Relaxed structures: CoPt3Ni4

In CoPt3Ni4, every Pt atom was replaced by Mn, Ru or Pd. Each began in the structure of CoPt3Ni4, and the atoms and the lattice relaxed within its symmetry.

CoPt3Ni4 (P4/mmm), spin-polarized, relaxed in HSE06 (doubtful):
{"group": "P4/mmm", "cell": {"a": 2.797, "c": 13.351}, "sites": [["Co", "1a", 0, 0, 0], ["Ni", "2h", 0.5, 0.5, 0.108], ["Ni", "2h", 0.5, 0.5, 0.3686], ["Pt", "1b", 0, 0, 0.5], ["Pt", "2g", 0, 0, 0.2369]]}

CoPd3Ni4 (P4/mmm), spin-polarized, relaxed in PBEsol:
{"group": "P4/mmm", "cell": {"a": 2.616, "c": 14.132}, "sites": [["Co", "1a", 0, 0, 0], ["Ni", "2h", 0.5, 0.5, 0.1111], ["Ni", "2h", 0.5, 0.5, 0.3715], ["Pd", "1b", 0, 0, 0.5], ["Pd", "2g", 0, 0, 0.2424]]}

CoRu3Ni4 (P4/mmm), held on the lattice of CoPt3Ni4, spin-polarized, relaxed in PBEsol:
{"group": "P4/mmm", "cell": {"a": 2.651, "c": 14.001}, "sites": [["Co", "1a", 0, 0, 0], ["Ni", "2h", 0.5, 0.5, 0.1171], ["Ni", "2h", 0.5, 0.5, 0.372], ["Ru", "1b", 0, 0, 0.5], ["Ru", "2g", 0, 0, 0.2443]]}

CoRu3Ni4 (P4/mmm), held on the lattice of CoPt3Ni4, spin-polarized, relaxed in r2SCAN (doubtful):
{"group": "P4/mmm", "cell": {"a": 2.681, "c": 13.955}, "sites": [["Co", "1a", 0, 0, 0], ["Ni", "2h", 0.5, 0.5, 0.1179], ["Ni", "2h", 0.5, 0.5, 0.3743], ["Ru", "1b", 0, 0, 0.5], ["Ru", "2g", 0, 0, 0.2472]]}
